Ti4CdC2P (P-6m2)

Ti4CdC2P was modelled from Ti4InC2P (P-6m2) by replacing In by Cd.

Method
We optimised the atoms and lattice with plane-wave r2SCAN in our DFT code, keeping the symmetry. For comparison we relaxed it with the hybrid HSE06 (our DFT code) and PBEsol (our DFT code).

Computing times, on virtual CPUs of a shared AMD EPYC server
Method | k-points | One run
r2SCAN (our DFT code) | 13×13×3 | 52 s on 1 CPU
PBEsol (our DFT code) | 13×13×3 | 23 s on 1 CPU
r2SCAN+SOC (our DFT code) | 13×13×3 | 85 s on 1 CPU
OFR2 (VASP) | 13×13×3 | not given
HSE06 (our DFT code) | 11×11×3 | 39 s on 6 CPUs
HISS (our DFT code) | 11×11×3 | 58 s on 4 CPUs
One run is the wall time to compute the 8-atom cell from scratch, at fixed geometry with those k-points, plus any analysis of its bands, orbitals and charges, which differs between methods.

The formation energy's elemental references include diamond-cubic C and orthorhombic P. The resistivity is only the part that phonons cause in a perfect, ordered crystal, by the Boltzmann equation with harmonic phonons and no thermal expansion. In tests, half of 74 compounds measured 1.1 to 2 times r2SCAN's value, or 1.2 to 2.1 times PBEsol's, in part from their defects. A quarter measured more, carbides often several times as much, and a few about a third less than was computed. The mean over directions is the inverse of the mean conductivity, and is near a polycrystal's value. HSE06 tends to make a metal's bands too wide and its moments too large, so a GGA is often nearer to measurement.

Structure
The crystal is hexagonal (P-6m2). Its primitive cell in extended XYZ format, in Å:
8
Lattice="3.1388 0 0 -1.5694 2.7183 0 0 0 12.9387" pbc="T T T"
C 1.569 0.906 3.551
C 1.569 0.906 9.388
P 0 1.812 6.469
Ti 0 0 4.75
Ti 0 0 8.188
Ti 0 1.812 2.459
Ti 0 1.812 10.48
Cd 0 0 0

Properties
Formation energy (eV/atom): r2SCAN gives −0.903, HSE06 gives −0.902, PBEsol gives −0.852
Volume per atom (Å³): r2SCAN gives 13.80, HSE06 gives 13.63, PBEsol gives 13.42
Resistivity from phonons at 300 K (mean over directions), in μΩ cm: r2SCAN gives 29.0, PBEsol gives 29.0
Bulk modulus (GPa): PBEsol gives 148

It has no band gap in r2SCAN, and the states at the Fermi level are mainly Ti d. It has none in HSE06 or HISS either.

Stability
At 0 K, r2SCAN finds no imaginary vibration in a supercell of 400 atoms.